Relaxed structures: Ga2AlP2As

A uniaxial stress strained Ga2AlP2As along [1-100]. Positive strain is tensile. Indices refer to the conventional cell of the ordered crystal (P3m1). The atoms and the rest of the lattice relaxed, so that the only stress is the imposed one.

Ga2AlP2As (P3m1), -2% uniaxial strain along [1-100], relaxed in PBEsol (VASP):
{"group": "Cm", "cell": {"a": 6.624, "b": 3.928, "c": 9.597, "beta": 90.49}, "sites": [["Al", "2a", 0.3321, 0, 0.6739], ["As", "2a", 0.1679, 0.5, 0.5814], ["Ga", "2a", 0.1656, 0.5, 0.3265], ["Ga", "2a", 0.4991, 0.5, 0.0013], ["P", "2a", 0.0009, 0, 0.2466], ["P", "2a", 0.3343, 0, 0.9203]]}

Ga2AlP2As (P3m1), -1% uniaxial strain along [1-100], relaxed in PBEsol (VASP):
{"group": "Cm", "cell": {"a": 6.691, "b": 3.914, "c": 9.582, "beta": 90.23}, "sites": [["Al", "2a", 0.3328, 0, 0.6736], ["As", "2a", 0.1673, 0.5, 0.5817], ["Ga", "2a", 0.1662, 0.5, 0.3263], ["Ga", "2a", 0.4996, 0.5, 0.001], ["P", "2a", 0.0004, 0, 0.2468], ["P", "2a", 0.3338, 0, 0.9205]]}

Ga2AlP2As (P3m1), +1% uniaxial strain along [1-100], relaxed in PBEsol (VASP):
{"group": "Cm", "cell": {"a": 6.826, "b": 3.89, "c": 9.55, "beta": 90.22}, "sites": [["Al", "2a", 0.1661, 0.5, 0.673], ["As", "2a", 0.3339, 0, 0.5824], ["Ga", "2a", 0.3328, 0, 0.326], ["Ga", "2a", 0.4996, 0.5, 0.0005], ["P", "2a", 0.0004, 0, 0.2473], ["P", "2a", 0.1671, 0.5, 0.9208]]}

Ga2AlP2As (P3m1), +2% uniaxial strain along [1-100], relaxed in PBEsol (VASP):
{"group": "Cm", "cell": {"a": 6.894, "b": 3.88, "c": 9.533, "beta": 90.44}, "sites": [["Al", "2a", 0.1656, 0.5, 0.6727], ["As", "2a", 0.3344, 0, 0.5828], ["Ga", "2a", 0.3325, 0, 0.3258], ["Ga", "2a", 0.4993, 0.5, 0.0002], ["P", "2a", 0.0008, 0, 0.2475], ["P", "2a", 0.1675, 0.5, 0.921]]}

Ga2AlP2As (P3m1), +2% uniaxial strain along [1-100], other dimensions held, relaxed in PBEsol (VASP):
{"group": "Cm", "cell": {"a": 6.894, "b": 3.902, "c": 9.566, "beta": 90.0}, "sites": [["Al", "2a", 0.1656, 0.5, 0.6728], ["As", "2a", 0.3344, 0, 0.5829], ["Ga", "2a", 0.3324, 0, 0.3259], ["Ga", "2a", 0.4994, 0.5, 0.0002], ["P", "2a", 0.0006, 0, 0.2474], ["P", "2a", 0.1676, 0.5, 0.9209]]}
